Relaxed structures: VMn2Co

Films of VMn2Co with (110) faces were cut to different thicknesses. Each has the bulk's composition, and bare surfaces. The in-plane lattice was held at the bulk's, and all atoms relaxed.

VMn2Co (Fm-3m), spin-polarized, relaxed in PBEsol (VASP) (doubtful):
{"group": "Fm-3m", "cell": {"a": 5.656}, "sites": [["Co", "4b", 0, 0, 0.5], ["Mn", "8c", 0.25, 0.25, 0.25], ["V", "4a", 0, 0, 0]]}

The (110) surface of VMn2Co (Fm-3m), 4.0 Å film, spin-polarized, relaxed in r2SCAN (VASP) (doubtful):
8
Lattice="4.1365 0 0 0 5.8499 0 0 0 14.9996" pbc="T T F"
V 2.068 2.925 6.302
Co 2.068 0 6.42
Mn 0 1.452 6.593
Mn 0 4.398 6.593
Mn 2.068 1.473 8.407
Mn 2.068 4.377 8.407
Co 0 2.925 8.579
V 0 0 8.698

The (110) surface of VMn2Co (Fm-3m), 4.0 Å film, spin-polarized, relaxed in PBEsol (VASP) (doubtful):
8
Lattice="3.9995 0 0 0 5.6561 0 0 0 14.9996" pbc="T T F"
Mn 0 1.34 6.541
V 2 2.828 6.462
Mn 0 4.316 6.541
Co 2 0 6.611
Co 0 2.828 8.389
V 0 0 8.538
Mn 2 1.488 8.459
Mn 2 4.168 8.459

The (110) surface of VMn2Co (Fm-3m), 6.0 Å film, spin-polarized, relaxed in r2SCAN (VASP) (doubtful):
12
Lattice="4.1365 0 0 0 5.8499 0 0 0 16.9993" pbc="T T F"
V 2.068 2.925 6.298
Co 2.068 0 6.408
Mn 0 1.46 6.5
Mn 0 4.39 6.5
V 0 0 8.5
Mn 2.068 1.481 8.5
Co 0 2.925 8.5
Mn 2.068 4.369 8.5
Mn 0 1.46 10.499
Mn 0 4.39 10.499
Co 2.068 0 10.591
V 2.068 2.925 10.701

The (110) surface of VMn2Co (Fm-3m), 6.0 Å film, spin-polarized, relaxed in PBEsol (VASP) (doubtful):
12
Lattice="3.9995 0 0 0 5.6561 0 0 0 16.9993" pbc="T T F"
Mn 0 1.378 6.518
V 2 2.828 6.5
Mn 0 4.278 6.518
Co 2 0 6.56
V 0 0 8.5
Mn 2 1.442 8.5
Co 0 2.828 8.5
Mn 2 4.214 8.5
Co 2 0 10.439
Mn 0 1.378 10.482
V 2 2.828 10.499
Mn 0 4.278 10.482

The (110) surface of VMn2Co (Fm-3m), 8.0 Å film, spin-polarized, relaxed in r2SCAN (VASP) (doubtful):
16
Lattice="4.1365 0 0 0 5.8499 0 0 0 18.9989" pbc="T T F"
V 2.068 2.925 6.238
Co 2.068 0 6.358
Mn 0 1.454 6.492
Mn 0 4.395 6.492
Mn 2.068 1.469 8.435
Mn 2.068 4.381 8.435
V 0 0 8.495
Co 0 2.925 8.465
Co 2.068 0 10.534
V 2.068 2.925 10.504
Mn 0 1.456 10.564
Mn 0 4.394 10.564
Mn 2.068 1.471 12.507
Mn 2.068 4.379 12.507
Co 0 2.925 12.641
V 0 0 12.761

The (110) surface of VMn2Co (Fm-3m), 8.0 Å film, spin-polarized, relaxed in PBEsol (VASP) (doubtful):
16
Lattice="3.9995 0 0 0 5.6561 0 0 0 18.9989" pbc="T T F"
Co 2 0 6.545
Mn 0 1.378 6.525
V 2 2.828 6.493
Mn 0 4.279 6.525
V 0 0 8.528
Mn 2 1.425 8.476
Co 0 2.828 8.491
Mn 2 4.231 8.476
Co 2 0 10.508
Mn 0 1.403 10.523
V 2 2.828 10.471
Mn 0 4.253 10.523
V 0 0 12.506
Mn 2 1.451 12.473
Co 0 2.828 12.454
Mn 2 4.206 12.473
